Crystal record: SbBN2 (P-3m1)

SbBN2 was built from AlBN2 (P-3m1; itself made from BN by substitution) by replacing Al by Sb.

rev-vdW-DF2: plane-wave DFT (VASP), gave the structure
HSE06@PBE: hybrid DFT (GPAW), at the rev-vdW-DF2 geometry
r2SCAN: meta-GGA DFT (GPAW), at the rev-vdW-DF2 geometry

Computing times, on virtual CPUs of a shared server
Method | k-points | One run
rev-vdW-DF2 (VASP) | 10×10×2 | not given
r2SCAN (GPAW) | 10×10×2 | 13 min on 2 CPUs
HSE06@PBE (GPAW) | 6×6×1 | 3.6 min on 2 CPUs
One run is the wall time to compute the 8-atom cell from scratch, at fixed geometry with those k-points, plus any analysis of its bands, orbitals and charges, which differs between methods.

{"space_group": "P-3m1 (No. 164)", "abc_angstrom": [2.861, 2.861, 15.844], "angles": [90, 90, 120], "sites": [["B", "2c", 0, 0, 0.1045], ["N", "2d", 0.6667, 0.3333, 0.1042], ["N", "2d", 0.3333, 0.6667, 0.4113], ["Sb", "2c", 0, 0, 0.3364]]}

B has 3 N at 1.65 Å; Sb has 3 N at 2.03 Å.

Property | Method and value
Band gap (eV) | rev-vdW-DF2 gives 1.52, HSE06@PBE gives 2.35, r2SCAN gives 1.68
Formation energy (eV/atom) | rev-vdW-DF2 gives 0.394
Volume per atom (Å³) | rev-vdW-DF2 gives 14.04
Bulk modulus (GPa) | rev-vdW-DF2 gives 69
Harmonic-mean hole mass (m_e) | rev-vdW-DF2 gives 0.59
Shear modulus (GPa) | rev-vdW-DF2 gives 36
Highest TO phonon at Γ (cm⁻¹) | rev-vdW-DF2 gives 734

In rev-vdW-DF2 the gap is indirect; the valence edge is mainly N p; the conduction edge is mainly N p and Sb p.

At 0 K, rev-vdW-DF2 finds no imaginary vibration at the zone centre. In rev-vdW-DF2 it is unstable against its elements.